Computed properties of BaSnTe2 (R-3m)

BaSnTe2 was built from PbZnS2 (R-3m; itself made from PbTe by substitution) by replacing S by Te, then replacing Zn by Hg, then replacing Pb by Ba, then replacing Hg by Sn.

PBEsol: plane-wave DFT (VASP), gave the structure
G0W0@PBEsol: many-body GW (VASP), at the PBEsol geometry
MACE-MPA-0: machine-learned potential, relaxed for itself
GLLB-SC: DFT with a model potential (GPAW), at the PBEsol geometry

Computing times, on virtual CPUs of a shared server
Method | k-points | One run
PBEsol (VASP) | 7×7×7 | not given
GLLB-SC (GPAW) | 7×7×7 | 2.3 min on 2 CPUs
HSE06@PBE (GPAW) | 4×4×4 | 3.8 min on 2 CPUs
G0W0@PBEsol (VASP) | 3×3×3 | not given
MACE-MPA-0 | n/a | under 1 s on 1 CPU
One run is the wall time to compute the 4-atom cell from scratch, at fixed geometry with those k-points, plus any analysis of its bands, orbitals and charges, which differs between methods.

The G0W0@PBEsol k-mesh misses a band edge, which was reached by a step of 0.20 eV along the PBEsol bands. Spin-orbit coupling is left out of the properties listed below, though the crystal holds Te.

Band gap (eV): PBEsol gives 1.20, G0W0@PBEsol gives 1.77, GLLB-SC gives 2.19
Formation energy (eV/atom): PBEsol gives −0.959, MACE-MPA-0 gives −1.002
Volume per atom (Å³): PBEsol gives 36.81, MACE-MPA-0 gives 38.42
Bulk modulus (GPa): PBEsol gives 38, MACE-MPA-0 gives 33
Harmonic-mean electron mass (m_e): PBEsol gives 0.192, GLLB-SC gives 0.240
Shear modulus (GPa): PBEsol gives 20, MACE-MPA-0 gives 19

In PBEsol the gap is direct; the valence edge is mainly Te p and Sn s; the conduction edge is mainly Sn p and Te s.

At 0 K, PBEsol finds no imaginary vibration at the zone centre.

The crystal is trigonal (R-3m). Its primitive cell in fractional coordinates:
a, b, c = 4.678, 4.678, 8.225 Å; α, β, γ = 90°, 106.52°, 120°
Te 0.4834 0.2417 0.7252
Te 0.5166 0.7583 0.2748
Sn 0 0.5 0.5
Ba 0 0 0

Ba has 6 Te at 3.44 Å; Sn has 6 Te at 3.22 Å.